Relaxed structures: Ta3Nb5C6Si2

The amount of W in Ta3Nb5C6Si2 was varied, by putting it in place of one Ta atom (site 3 of 3) in cells of 48 and 32 atoms. In each cell the atoms and the lattice relaxed.

Ta3Nb5C6Si2 (P3m1), relaxed in PBEsol (VASP):
{"group": "P3m1", "cell": {"a": 3.157, "c": 22.783}, "sites": [["C", "1a", 0, 0, 0.1133], ["C", "1a", 0, 0, 0.3872], ["C", "1b", "1/3", "2/3", 0.0001], ["C", "1b", "1/3", "2/3", 0.4995], ["C", "1c", "2/3", "1/3", 0.6132], ["C", "1c", "2/3", "1/3", 0.8864], ["Nb", "1a", 0, 0, 0.5574], ["Nb", "1a", 0, 0, 0.9428], ["Nb", "1b", "1/3", "2/3", 0.1649], ["Nb", "1b", "1/3", "2/3", 0.6645], ["Nb", "1c", "2/3", "1/3", 0.0574], ["Si", "1a", 0, 0, 0.7499], ["Si", "1c", "2/3", "1/3", 0.25], ["Ta", "1b", "1/3", "2/3", 0.3352], ["Ta", "1b", "1/3", "2/3", 0.8353], ["Ta", "1c", "2/3", "1/3", 0.4428]]}

W substituting for Ta (site 3 of 3) in Ta3Nb5C6Si2 (P3m1), 11.1% W, relaxed in r2SCAN (VASP):
{"group": "P31m", "cell": {"a": 5.509, "c": 22.787}, "sites": [["C", "1a", 0, 0, 0.001], ["C", "1a", 0, 0, 0.5006], ["C", "2b", "1/3", "2/3", 0.0003], ["C", "2b", "1/3", "2/3", 0.5008], ["C", "3c", 0, 0.3324, 0.1148], ["C", "3c", 0, 0.3329, 0.3862], ["C", "3c", 0, 0.6587, 0.6135], ["C", "3c", 0, 0.6597, 0.8862], ["Nb", "1a", 0, 0, 0.3341], ["Nb", "1a", 0, 0, 0.8398], ["Nb", "2b", "1/3", "2/3", 0.3342], ["Nb", "2b", "1/3", "2/3", 0.832], ["Nb", "3c", 0, 0.3362, 0.9426], ["Nb", "3c", 0, 0.6666, 0.0582], ["Nb", "3c", 0, 0.6669, 0.4418], ["Si", "3c", 0, 0.2906, 0.7482], ["Si", "3c", 0, 0.6652, 0.2502], ["Ta", "1a", 0, 0, 0.1664], ["Ta", "2b", "1/3", "2/3", 0.1664], ["Ta", "2b", "1/3", "2/3", 0.6668], ["Ta", "3c", 0, 0.3341, 0.5577], ["W", "1a", 0, 0, 0.6583]]}

W substituting for Ta (site 3 of 3) in Ta3Nb5C6Si2 (P3m1), 11.1% W, relaxed in PBEsol (VASP):
{"group": "P31m", "cell": {"a": 5.461, "c": 22.787}, "sites": [["C", "1a", 0, 0, 0.4991], ["C", "1a", 0, 0, 0.9998], ["C", "2b", "1/3", "2/3", 0.0003], ["C", "2b", "1/3", "2/3", 0.4991], ["C", "3c", 0, 0.3325, 0.8865], ["C", "3c", 0, 0.3329, 0.6129], ["C", "3c", 0, 0.6605, 0.3864], ["C", "3c", 0, 0.6608, 0.1137], ["Nb", "1a", 0, 0, 0.1606], ["Nb", "1a", 0, 0, 0.6643], ["Nb", "2b", "1/3", "2/3", 0.167], ["Nb", "2b", "1/3", "2/3", 0.664], ["Nb", "3c", 0, 0.3351, 0.0575], ["Nb", "3c", 0, 0.6667, 0.9428], ["Nb", "3c", 0, 0.667, 0.5571], ["Si", "3c", 0, 0.2967, 0.2514], ["Si", "3c", 0, 0.6645, 0.7497], ["Ta", "1a", 0, 0, 0.8352], ["Ta", "2b", "1/3", "2/3", 0.3338], ["Ta", "2b", "1/3", "2/3", 0.8354], ["Ta", "3c", 0, 0.3337, 0.4422], ["W", "1a", 0, 0, 0.341]]}

W substituting for Ta (site 3 of 3) in Ta3Nb5C6Si2 (P3m1), 16.7% W, relaxed in r2SCAN (VASP):
32
Lattice="3.1879 0 0 -1.5939 2.7608 0 0 0 45.3021" pbc="T T T"
C 0 1.841 0.067
Nb 1.594 0.92 1.388
C 0 0 2.651
Nb 0 1.841 3.846
Si 1.594 0.92 5.768
W 0 1.841 7.558
C 0 0 8.675
Ta 1.594 0.92 9.927
C 0 1.841 11.23
Nb 0 0 12.592
C 1.594 0.92 13.842
Nb 0 1.841 15.022
Si 0 0 16.938
Ta 0 1.841 18.851
C 1.594 0.92 20.02
Nb 0 0 21.304
C 0 1.841 22.624
Nb 1.594 0.92 23.943
C 0 0 25.212
Nb 0 1.841 26.399
Si 1.594 0.92 28.312
Ta 0 1.841 30.223
C 0 0 31.417
Ta 1.594 0.92 32.676
C 0 1.841 33.974
Nb 0 0 35.315
C 1.594 0.92 36.579
Nb 0 1.841 37.758
Si 0 0 39.676
Ta 0 1.841 41.595
C 1.594 0.92 42.761
Nb 0 0 44.038

W substituting for Ta (site 3 of 3) in Ta3Nb5C6Si2 (P3m1), 16.7% W, relaxed in PBEsol (VASP):
32
Lattice="3.1551 0 0 -1.5775 2.7324 0 0 0 45.4525" pbc="T T T"
C 0 1.822 0.058
Nb 1.578 0.911 1.37
C 0 0 2.638
Nb 0 1.822 3.818
Si 1.578 0.911 5.78
W 0 1.822 7.621
C 0 0 8.717
Ta 1.578 0.911 9.984
C 0 1.822 11.282
Nb 0 0 12.623
C 1.578 0.911 13.88
Nb 0 1.822 15.046
Si 0 0 16.998
Ta 0 1.822 18.947
C 1.578 0.911 20.112
Nb 0 0 21.391
C 0 1.822 22.702
Nb 1.578 0.911 24.013
C 0 0 25.282
Nb 0 1.822 26.456
Si 1.578 0.911 28.402
Ta 0 1.822 30.35
C 0 0 31.534
Ta 1.578 0.911 32.795
C 0 1.822 34.094
Nb 0 0 35.418
C 1.578 0.911 36.684
Nb 0 1.822 37.852
Si 0 0 39.801
Ta 0 1.822 41.754
C 1.578 0.911 42.917
Nb 0 0 44.194
